Tetragonal RhPdNi2Si2 from first principles

This crystal was built from RhPdNi2Ge2 (P4mm) by replacing Ge by Si.

Method
VASP relaxed the cell in r2SCAN, with PBE PAW potentials (Si, Ni, Rh_pv, Pd), a 500 eV cutoff, Gaussian smearing of 0.1 eV. That geometry also served for RPA@r2SCAN (VASP). A copy was also relaxed with PBEsol (VASP) and the machine-learned potential PET-OMat-S.

Computing times, on virtual CPUs of a shared Intel Xeon server
Method | k-points | One run
r2SCAN (VASP) | 11×11×6 | 5.6 min on 1 CPU
PBEsol (VASP) | 11×11×6 | 73 s on 1 CPU
SCAN (VASP) | 11×11×6 | 7.2 min on 1 CPU
RPA@r2SCAN (VASP) | n/a | 56 min on 16 CPUs
PET-OMat-S | n/a | under 1 s on 1 CPU
One run is the wall time to compute the 6-atom cell from scratch, at fixed geometry with those k-points, plus any analysis of its bands, orbitals and charges, which differs between methods. The RPA's time for a cell covers about twenty starts of its program, on the primitive cell and several k-meshes, which count as one run.

The properties listed below are for a state with no moment on Ni. The RPA's numerical error is about 5 meV per atom in a crystal with a clear gap and 15 in one without, or at times three times that, so it doesn't resolve smaller differences. Its formation energies count from magnetic elements whose own energies can be 0.1 to 0.2 eV per atom off. The density of states is a broadened average over interpolated bands, and can be 20% or more from the value at the Fermi level itself.

Properties
Property | r2SCAN | PBEsol | RPA@r2SCAN | PET-OMat-S
Formation energy (eV/atom) | −0.694 | −0.753 | −0.606 | −0.680
Volume per atom (Å³) | 12.28 | 12.16 | n/a | 12.57
Bulk modulus (GPa) | n/a | n/a | n/a | 197
Density of states at E_F (states/eV per atom) | 0.33 | 0.34 | n/a | n/a

It has no band gap in r2SCAN, and the states at the Fermi level are mainly Ni d and Rh d.

Stability
At 0 K, PET-OMat-S finds no imaginary vibration in a supercell of 48 atoms.

Structure
The crystal is tetragonal (P4mm). Its primitive cell in extended XYZ format, in Å:
6
Lattice="3.4818 0 0 0 0 -3.4818 0 6.0798 0" pbc="T T T"
Ni 1.741 0.001 0
Ni 0 0.001 -1.741
Si 0 4.575 0
Si 1.741 1.504 -1.741
Rh 0 2.205 0
Pd 1.741 3.88 -1.741